Relaxed structures: MnFeS2

Biaxial strain was applied to MnFeS2 in the (001) plane. Positive strain is tensile. The atoms and the rest of the lattice relaxed, so that the only stress is the imposed one.

MnFeS2 (P-4m2), spin-polarized, relaxed in LDA (GPAW) (doubtful):
{"group": "P-4m2", "cell": {"a": 3.506, "c": 4.967}, "sites": [["Fe", "1b", 0.5, 0.5, 0], ["Mn", "1a", 0, 0, 0], ["S", "2g", 0, 0.5, 0.2514]]}

MnFeS2 (P-4m2), -1% biaxial strain in the (001) plane, spin-polarized, not the ground state, relaxed in rev-vdW-DF2 (VASP) (doubtful):
{"group": "P-4m2", "cell": {"a": 3.623, "c": 5.12}, "sites": [["Fe", "1b", 0.5, 0.5, 0], ["Mn", "1a", 0, 0, 0], ["S", "2g", 0, 0.5, 0.2521]]}

MnFeS2 (P-4m2), -1% biaxial strain in the (001) plane, spin-polarized, not the ground state, relaxed in LDA (Quantum ESPRESSO) (doubtful):
{"group": "P-4m2", "cell": {"a": 3.473, "c": 5.043}, "sites": [["Fe", "1b", 0.5, 0.5, 0], ["Mn", "1a", 0, 0, 0], ["S", "2g", 0, 0.5, 0.2517]]}

MnFeS2 (P-4m2), -1.5% biaxial strain in the (001) plane, other dimensions held, spin-polarized, not the ground state, relaxed in rev-vdW-DF2 (VASP) (doubtful):
{"group": "P-4m2", "cell": {"a": 3.604, "c": 5.071}, "sites": [["Fe", "1b", 0.5, 0.5, 0], ["Mn", "1a", 0, 0, 0], ["S", "2g", 0, 0.5, 0.2551]]}

MnFeS2 (P-4m2), -1.5% biaxial strain in the (001) plane, other dimensions held, spin-polarized, not the ground state, relaxed in LDA (Quantum ESPRESSO) (doubtful):
{"group": "P-4m2", "cell": {"a": 3.456, "c": 4.961}, "sites": [["Fe", "1b", 0.5, 0.5, 0], ["Mn", "1a", 0, 0, 0], ["S", "2g", 0, 0.5, 0.2574]]}
